Computed properties of Hf2SSe3 (Fmm2)

This crystal was modelled from Ge2SSe3 (Cm) by replacing Ge by Hf.

We optimised the atoms and lattice with plane-wave r2SCAN+D3(BJ) in our DFT code, keeping the symmetry. For comparison we relaxed it with rVV10 (our DFT code).

Computing times, on virtual CPUs of a shared AMD EPYC server
Method | k-points | One run
r2SCAN+D3(BJ) (our DFT code) | 8×8×8 | 3.1 min on 1 CPU
r2SCAN+D3(BJ) (GPAW) | 8×8×8 | not given
rVV10 (our DFT code) | 8×8×8 | 1.8 min on 1 CPU
r2SCAN+rVV10 (VASP) | 8×8×8 | not given
HSE06+D3(BJ) (our DFT code) | 4×4×5 | 72 s on 2 CPUs
One run is the wall time to compute the 6-atom cell from scratch, at fixed geometry with those k-points, plus any analysis of its bands, orbitals and charges, which differs between methods.

The cell's proportions changed by 56% as it relaxed. The formation energy's elemental references include the S8 molecule. The density of states is a broadened average over interpolated bands, and can be 20% or more from the value at the Fermi level itself.

The crystal is orthorhombic (Fmm2). Its primitive cell in POSCAR format:
Hf2SSe3
1.0
4.4563 -3.0844 -1.2163
4.4563 3.0844 -1.2163
-3.3682 0 5.202
S Hf Se
1 2 3
Direct
0.1763 0.1763 0.4978
0.7411 0.2411 0.9979
0.2411 0.7411 0.9979
0.837 0.837 0.4979
0.659 0.659 0.8153
0.3416 0.3416 0.1805

At 0 K, rVV10 finds no imaginary vibration at the zone centre.

Property | Method and value
Formation energy (eV/atom) | r2SCAN+D3(BJ) gives −1.156, rVV10 gives −0.950
Volume per atom (Å³) | r2SCAN+D3(BJ) gives 19.62, rVV10 gives 20.73
Bulk modulus (GPa) | rVV10 gives 83
Density of states at E_F (states/eV per atom) | r2SCAN+D3(BJ) gives 0.44, rVV10 gives 0.51
Shear modulus (GPa) | rVV10 gives 31
Highest phonon at Γ (cm⁻¹) | rVV10 gives 230

It has no band gap in r2SCAN+D3(BJ), and the states at the Fermi level are mainly Se p and Hf d. BEEF-vdW in the program VASP has no result, as it relaxes the parent to another structure.